Tetragonal Mg2Pb3Se5 from first principles

Mg2Pb3Se5 was modelled from Mg2Pb3S5 (I4/mmm; itself made from PbS by substitution) by replacing S by Se.

PBE: plane-wave DFT (VASP), gave the structure
PET-OMat-S: machine-learned potential, relaxed for itself
r2SCAN: meta-GGA DFT (VASP), at the PBE geometry

Computing times, on virtual CPUs of a shared server
Method | k-points | One run
PBE (VASP) | 6×6×6 | 3.8 min on 1 CPU
r2SCAN (VASP) | 6×6×6 | 6.1 min on 1 CPU
PET-OMat-S | n/a | under 1 s on 1 CPU
One run is the wall time to compute the 10-atom cell from scratch, at fixed geometry with those k-points, plus any analysis of its bands, orbitals and charges, which differs between methods.

A machine-learned potential finds that this structure, once disturbed, distorts and gains at least 13 meV per atom. Spin-orbit coupling is left out of the properties listed below, though the crystal holds Pb.

The crystal is tetragonal (I4/mmm). Its primitive cell in POSCAR format:
Mg2Pb3Se5
1.0
0 -4.2768 0
-4.2768 0 0
2.1384 -2.1384 -14.7096
Mg Se Pb
2 5 3
Direct
0.7964 0.2036 0.4072
0.2036 0.7964 0.5928
0.5 0.5 0
0.8893 0.1107 0.2214
0.2933 0.7067 0.4134
0.7067 0.2933 0.5866
0.1107 0.8893 0.7786
0.6064 0.3936 0.7872
0 0 0
0.3936 0.6064 0.2128

Mg has 6 Se at 2.64 to 3.03 Å; Pb has 6 Se at 2.95 to 3.26 Å.

Band gap (eV): PBE gives 0.72, r2SCAN gives 1.00
Formation energy (eV/atom): PBE gives −0.769, PET-OMat-S gives −0.764
Volume per atom (Å³): PBE gives 26.91, PET-OMat-S gives 26.88
Harmonic-mean electron mass (m_e): PBE gives 0.206
Harmonic-mean hole mass (m_e): PBE gives 0.22

In PBE the gap is direct; the valence edge is mainly Se p and Pb s; the conduction edge is mainly Pb p.

At 0 K, PET-OMat-S finds it unstable, with imaginary vibration at the zone centre (down to 95i cm⁻¹).